SbAs3Ag4Se8 (R-3m)

SbAs3Ag4Se8 was built from ScAgSe2 (R-3m) by replacing Sc by Sb, then replacing 75% of the Sb by As in an ordered pattern.

How was it computed?
We optimised the atoms and lattice with plane-wave r2SCAN in our DFT code, keeping the symmetry. For comparison we relaxed it with PBEsol (our DFT code), the machine-learned potential PET-OMat-S and r2SCAN+D3(BJ) (our DFT code).

Computing times, on virtual CPUs of a shared AMD EPYC server
Method | k-points | One run
r2SCAN (our DFT code) | 5×5×5 | 82 s on 1 CPU
r2SCAN (VASP) | 5×5×5 | not given
PBEsol (our DFT code) | 5×5×5 | 75 s on 1 CPU
r2SCAN+D3(BJ) (our DFT code) | 5×5×5 | 48 s on 1 CPU
v2-sregTM (VASP) | 5×5×5 | not given
HSE06 (our DFT code) | 5×5×5 | 35 s on 16 CPUs
PET-OMat-S | n/a | under 1 s on 1 CPU
One run is the wall time to compute the 16-atom cell from scratch, at fixed geometry with those k-points, plus any analysis of its bands, orbitals and charges, which differs between methods.

A machine-learned potential finds that this structure, once disturbed, distorts and gains at least 9 meV per atom. The density of states is a broadened average over interpolated bands, and can be 20% or more from the value at the Fermi level itself.

Where are the atoms?
{"space_group": "R-3m (No. 166, hexagonal axes)", "abc_angstrom": [7.899, 7.899, 19.589], "angles": [90, 90, 120], "sites": [["As", "9d", 0, 0.5, 0.5], ["Sb", "3b", 0, 0, 0.5], ["Se", "6c", 0, 0, 0.2454], ["Se", "18h", 0.1615, 0.3231, 0.0857], ["Ag", "3a", 0, 0, 0], ["Ag", "9e", 0, 0.5, 0]]}

What does the calculation predict?
Formation energy (eV/atom): r2SCAN gives −0.108, PBEsol gives −0.104, PET-OMat-S gives −0.089, r2SCAN+D3(BJ) gives −0.118
Volume per atom (Å³): r2SCAN gives 22.05, PBEsol gives 21.12, PET-OMat-S gives 22.44, r2SCAN+D3(BJ) gives 21.58
Bulk modulus (GPa): PET-OMat-S gives 61
Density of states within 0.4 eV of E_F (states/eV per atom): r2SCAN gives 0.13, PBEsol gives 0.19, r2SCAN+D3(BJ) gives 0.14

It has no band gap in r2SCAN.

What is known of its stability?
At 0 K, PBEsol finds no imaginary vibration at the zone centre, though PET-OMat-S finds it unstable, with imaginary vibration at the zone centre (down to 42i cm⁻¹).